VTa4MoC6 (P-3m1)

VTa4MoC6 was modelled from VTa4NbC6 (P-3m1; itself made from TaC by substitution) by replacing Nb by Mo.

How was it computed?
Structure relaxed by r2SCAN in our DFT code. Relaxed separately: the hybrid HSE06 (our DFT code) and PBEsol (our DFT code).

Computing times, on virtual CPUs of a shared AMD EPYC server
Method | k-points | One run
r2SCAN (our DFT code) | 13×13×2 | 42 s on 1 CPU
r2SCAN (VASP) | 13×13×2 | not given
PBEsol (our DFT code) | 13×13×2 | 20 s on 1 CPU
MS-PBEl (VASP) | 13×13×2 | not given
r2SCAN+D3(BJ)-ATM (our DFT code) | 13×13×2 | 27 s on 1 CPU
HSE06 (our DFT code) | 12×12×2 | 32 s on 6 CPUs
HISS (our DFT code) | 12×12×2 | 39 s on 6 CPUs
One run is the wall time to compute the 12-atom cell from scratch, at fixed geometry with those k-points, plus any analysis of its bands, orbitals and charges, which differs between methods.

A machine-learned potential finds that this structure, once disturbed, distorts and gains at least 6 meV per atom. The formation energy's elemental references include diamond-cubic C. HSE06 tends to make a metal's bands too wide and its moments too large, so a GGA is often nearer to measurement. The density of states is a broadened average over interpolated bands, and can be 20% or more from the value at the Fermi level itself.

Where are the atoms?
The crystal is trigonal, P-3m1 (No. 164), with a = 3.118 Å, c = 15.184 Å. Its sites are C 2c (0, 0, 0.2533), 2d (1/3, 2/3, 0.4232), 2d (2/3, 1/3, 0.0837); V 1b (0, 0, 1/2); Mo 1a (0, 0, 0); Ta 2d (1/3, 2/3, 0.1671), 2d (2/3, 1/3, 0.3406).

What does the calculation predict?
Method | Formation energy (eV/atom) | Volume per atom (Å³) | Bulk modulus (GPa) | Density of states within 0.4 eV of E_F (states/eV per atom)
r2SCAN | −0.556 | 10.65 | n/a | 0.42
HSE06 | −0.536 | 10.50 | n/a | 0.34
PBEsol | −0.512 | 10.47 | 339 | 0.42

It has no band gap in r2SCAN, and the states at the Fermi level are mainly Ta d, V d and Mo d. It has none in HSE06 or HISS either.

What is known of its stability?
At 0 K, PBEsol finds no imaginary vibration at the zone centre, though the machine-learned potential PET-OMAD-S finds it unstable, with imaginary vibration in a supercell of 48 atoms (down to 179i cm⁻¹).